Relaxed structures: GaPSSe3

In GaPSSe3, one S atom in 6 was replaced by Cl or Te. All runs used one cell of 36 atoms, in which the atoms and the lattice relaxed.

GaPSSe3 (P1), relaxed in r2SCAN+D4:
36
Lattice="2.9397 8.6442 4.5884 -2.9299 8.6123 -4.5914 -5.4804 0.0117 9.2062" pbc="T T T"
Se -1.647 7.111 -1.129
Se -1.644 12.863 -1.13
Se -1.373 4.156 1.163
Se -4.283 7.343 1.178
Se -1.37 9.908 1.162
Se -1.366 15.66 1.161
P -0.011 2.855 2.33
P -5.683 8.597 2.342
P -0.008 8.607 2.329
P -0.005 14.36 2.328
S -1.218 1.599 3.415
S -1.215 7.351 3.414
S -1.212 13.103 3.413
Se -4.389 4.241 3.474
Se -4.386 9.993 3.473
Se 1.289 10.003 3.46
Ga -2.733 2.881 4.602
Ga -8.405 8.623 4.614
Ga -2.73 8.633 4.601
Ga -2.726 14.386 4.6
Se -4.115 1.286 5.767
Se -1.35 4.482 5.768
Se -4.111 7.038 5.766
Se -7.022 10.225 5.78
Se -1.347 10.235 5.767
Se -4.108 12.79 5.765
P -2.75 5.737 6.932
P -2.747 11.489 6.931
S -3.957 4.481 8.018
S -3.953 10.233 8.017
S -3.95 15.985 8.016
Se -1.453 7.133 8.064
Ga -5.472 5.763 9.204
Ga -5.468 11.515 9.203
Se -4.089 7.364 10.371
Se -4.086 13.117 10.37

Cl substituting for S in GaPSSe3 (P1), 1 in 6, spin-polarized, relaxed in HSE06:
36
Lattice="3.0706 8.8262 4.5548 -2.9524 8.8038 -4.6457 -5.7659 -0.0689 9.3177" pbc="T T T"
Se -1.398 7.31 -1.287
Se -1.659 13.084 -1.118
Se -1.067 15.978 1.015
Se -1.282 4.323 1.124
Se -4.585 7.314 1.194
Se -1.273 10.164 1.152
P 0.41 14.766 2.115
P -0.005 2.953 2.316
P -5.842 8.736 2.315
P 0.04 8.824 2.324
S -1.285 1.702 3.324
S -7.119 7.576 3.428
S -1.188 7.574 3.397
Se -4.472 10.088 3.4
Se 1.349 10.219 3.44
Se -4.592 4.188 3.482
Cl -1.71 13.273 3.598
Ga -2.846 2.896 4.577
Ga -2.828 8.74 4.577
Ga -3.067 14.55 4.756
Se -4.2 7.09 5.71
Se -4.192 1.256 5.757
Se -1.51 4.515 5.79
Se -7.336 10.413 5.834
Se -1.543 10.361 5.827
Se -4.379 12.969 6.016
P -2.894 5.795 6.945
P -2.916 11.635 6.995
S -4.116 4.569 8.049
Se -1.609 7.159 8.115
S -4.102 10.387 8.114
Ga -5.66 11.68 9.25
Ga -5.737 0.014 9.252
Ga -5.614 5.841 9.281
Se -4.13 13.271 10.293
Se -4.312 7.48 10.51

Cl substituting for S in GaPSSe3 (P1), 1 in 6, spin-polarized, relaxed in PBEsol:
36
Lattice="2.9712 8.5066 4.5589 -2.8514 8.4866 -4.6564 -5.5599 -0.0718 9.3232" pbc="T T T"
Se -1.385 7.128 -1.267
Se -1.639 12.703 -1.09
Se -1.123 15.357 1.006
Se -1.322 4.147 1.108
Se -4.299 7.067 1.173
Se -1.311 9.817 1.152
P 0.374 14.17 2.157
P 0.001 2.819 2.318
P -5.622 8.428 2.317
P 0.042 8.502 2.324
S -1.249 1.521 3.319
S -6.85 7.202 3.426
S -1.144 7.195 3.394
Se -4.313 9.835 3.421
Se -4.445 4.132 3.498
Se 1.289 9.945 3.472
Cl -1.676 12.7 3.575
Ga -2.72 2.795 4.576
Ga -2.719 8.419 4.58
Ga -2.952 14.059 4.757
Se -1.337 4.4 5.745
Se -4.156 6.826 5.71
Se -4.127 1.213 5.757
Se -6.969 10.013 5.822
Se -1.368 9.981 5.83
Se -4.306 12.501 5.995
P -2.789 5.578 6.952
P -2.808 11.199 6.987
S -3.959 4.299 8.063
Se -1.575 7.013 8.144
S -3.961 9.909 8.1
Ga -5.539 -0.014 9.265
Ga -5.413 5.63 9.28
Ga -5.433 11.271 9.26
Se -3.842 12.818 10.246
Se -4.05 7.228 10.485

Cl substituting for S in GaPSSe3 (P1), 1 in 6, spin-polarized, relaxed in r2SCAN:
36
Lattice="3.0592 8.7472 4.557 -2.9118 8.7158 -4.65 -5.7056 -0.0793 9.3173" pbc="T T T"
Se -1.375 7.275 -1.27
Se -1.63 12.985 -1.12
Se -1.063 15.839 1.026
Se -1.294 4.287 1.121
Se -4.487 7.238 1.167
Se -1.273 10.074 1.156
P 0.419 14.634 2.142
P -0.002 2.918 2.316
P -5.766 8.639 2.308
P 0.056 8.737 2.328
S -1.268 1.648 3.324
S -7.03 7.459 3.423
S -1.161 7.47 3.401
Se -4.407 10.01 3.395
Se 1.358 10.152 3.441
Se -4.532 4.166 3.473
Cl -1.676 13.078 3.583
Ga -2.809 2.861 4.576
Ga -2.785 8.65 4.579
Ga -2.993 14.404 4.739
Se -4.176 7.025 5.713
Se -4.173 1.246 5.76
Se -1.457 4.472 5.771
Se -1.479 10.244 5.834
Se -7.216 10.298 5.817
Se -4.33 12.853 6.001
P -2.853 5.733 6.945
P -2.866 11.518 6.994
S -4.062 4.493 8.054
Se -1.561 7.11 8.104
S -4.05 10.263 8.114
Ga -5.676 -0.001 9.253
Ga -5.548 5.777 9.285
Ga -5.587 11.568 9.262
Se -4.044 13.139 10.304
Se -4.222 7.393 10.508

Te substituting for S in GaPSSe3 (P1), 1 in 6, relaxed in HSE06:
36
Lattice="3.0032 8.903 4.5844 -3.0278 8.8882 -4.5993 -5.6999 0.0169 9.2544" pbc="T T T"
Se -1.605 7.302 -1.204
Se -1.717 13.19 -1.088
Se -1.335 10.177 1.12
Se -1.311 16.154 1.13
Se -1.339 4.283 1.158
Se -4.595 7.553 1.232
P 0.09 14.84 2.23
P -0.013 2.966 2.349
P -0.025 8.869 2.33
P -5.905 8.921 2.36
S -1.276 1.741 3.412
S -1.279 7.666 3.426
Se 1.293 10.26 3.443
Se -4.548 4.3 3.46
S -7.157 7.721 3.457
Se -4.547 10.261 3.481
Te -1.277 13.289 3.508
Ga -2.843 2.985 4.6
Ga -2.881 8.886 4.593
Ga -3.005 14.819 4.707
Se -4.199 1.358 5.782
Se -1.522 4.634 5.798
Se -4.226 7.242 5.756
Se -1.574 10.547 5.799
Se -7.373 10.575 5.849
Se -4.336 13.178 5.916
P -2.901 5.927 6.949
P -2.932 11.845 6.981
S -4.133 4.704 8.042
Se -1.594 7.291 8.099
S -4.127 10.598 8.082
Ga -5.694 0.069 9.244
Ga -5.688 5.952 9.241
Ga -5.683 11.872 9.242
Se -4.274 13.552 10.294
Se -4.346 7.565 10.472

Te substituting for S in GaPSSe3 (P1), 1 in 6, relaxed in PBEsol:
36
Lattice="2.9082 8.6078 4.5741 -2.9282 8.6047 -4.613 -5.5178 0.0025 9.2591" pbc="T T T"
Se -1.586 7.17 -1.183
Se -1.692 12.85 -1.059
Se -1.393 4.089 1.109
Se -1.372 9.82 1.085
Se -1.363 15.625 1.092
Se -4.338 7.322 1.214
P 0.077 14.358 2.216
P -0.005 2.85 2.346
P -5.708 8.634 2.35
P -0.018 8.556 2.313
S -1.232 1.572 3.406
S -1.238 7.306 3.41
S -6.918 7.378 3.446
Se -4.408 4.248 3.479
Se -4.407 10.025 3.495
Se 1.229 10.009 3.454
Te -1.208 12.741 3.531
Ga -2.733 2.878 4.592
Ga -2.783 8.585 4.574
Ga -2.897 14.335 4.7
Se -4.15 1.306 5.769
Se -1.365 4.501 5.769
Se -4.18 7.004 5.751
Se -7.018 10.227 5.826
Se -1.43 10.224 5.759
Se -4.293 12.763 5.917
P -2.809 5.718 6.945
P -2.847 11.458 6.971
S -4.008 4.447 8.032
Se -1.556 7.132 8.121
S -3.995 10.153 8.069
Ga -5.525 5.738 9.229
Ga -5.491 11.478 9.243
Ga -5.503 0.057 9.25
Se -4.036 13.124 10.267
Se -4.106 7.296 10.439

Te substituting for S in GaPSSe3 (P1), 1 in 6, relaxed in r2SCAN:
36
Lattice="2.9815 8.8337 4.5868 -3.0022 8.8185 -4.6034 -5.6615 0.0146 9.2652" pbc="T T T"
Se -1.593 7.267 -1.194
Se -1.701 13.107 -1.079
Se -1.343 10.091 1.114
Se -1.321 16.041 1.13
Se -1.35 4.251 1.161
Se -4.535 7.498 1.226
P 0.088 14.726 2.232
P -0.022 8.791 2.332
P -0.013 2.937 2.355
P -5.859 8.852 2.365
S -1.269 1.697 3.417
S -1.272 7.576 3.43
Se 1.289 10.2 3.445
Se -4.507 4.285 3.462
S -7.102 7.638 3.464
Se -4.504 10.206 3.487
Te -1.28 13.161 3.509
Ga -2.821 2.958 4.602
Ga -2.859 8.813 4.598
Ga -2.982 14.71 4.71
Se -4.192 1.356 5.789
Se -1.493 4.604 5.79
Se -4.224 7.194 5.762
Se -1.538 10.45 5.812
Se -7.291 10.491 5.852
Se -4.324 13.086 5.922
P -2.888 5.879 6.954
P -2.914 11.749 6.988
S -4.11 4.64 8.048
Se -1.586 7.257 8.107
S -4.104 10.49 8.089
Ga -5.651 0.069 9.255
Ga -5.648 5.9 9.253
Ga -5.642 11.775 9.255
Se -4.222 13.444 10.303
Se -4.289 7.496 10.478

Te substituting for S in GaPSSe3 (P1), 1 in 6, relaxed in r2SCAN+D4:
36
Lattice="2.9341 8.6752 4.5951 -2.9474 8.6579 -4.6113 -5.5685 0.0123 9.2838" pbc="T T T"
Se -1.579 7.174 -1.185
Se -1.678 12.906 -1.073
Se -1.354 9.895 1.109
Se -1.335 15.755 1.13
Se -1.366 4.164 1.161
Se -4.411 7.374 1.224
P 0.083 14.461 2.238
P -0.017 8.624 2.335
P -0.011 2.878 2.36
P -5.753 8.696 2.372
S -1.244 1.621 3.425
S -1.244 7.396 3.438
Se 1.27 10.052 3.446
Se -4.429 4.245 3.467
S -6.969 7.46 3.472
Se -4.425 10.066 3.498
Te -1.257 12.882 3.517
Ga -2.768 2.902 4.61
Ga -2.807 8.649 4.606
Ga -2.924 14.451 4.721
Se -4.16 1.333 5.804
Se -1.429 4.53 5.795
Se -4.193 7.064 5.776
Se -1.471 10.256 5.829
Se -7.124 10.301 5.862
Se -4.283 12.855 5.939
P -2.841 5.771 6.968
P -2.861 11.536 7.003
S -4.04 4.515 8.063
Se -1.565 7.168 8.124
S -4.03 10.262 8.105
Ga -5.553 0.065 9.271
Ga -5.557 5.787 9.27
Ga -5.545 11.558 9.275
Se -4.115 13.206 10.324
Se -4.176 7.355 10.494
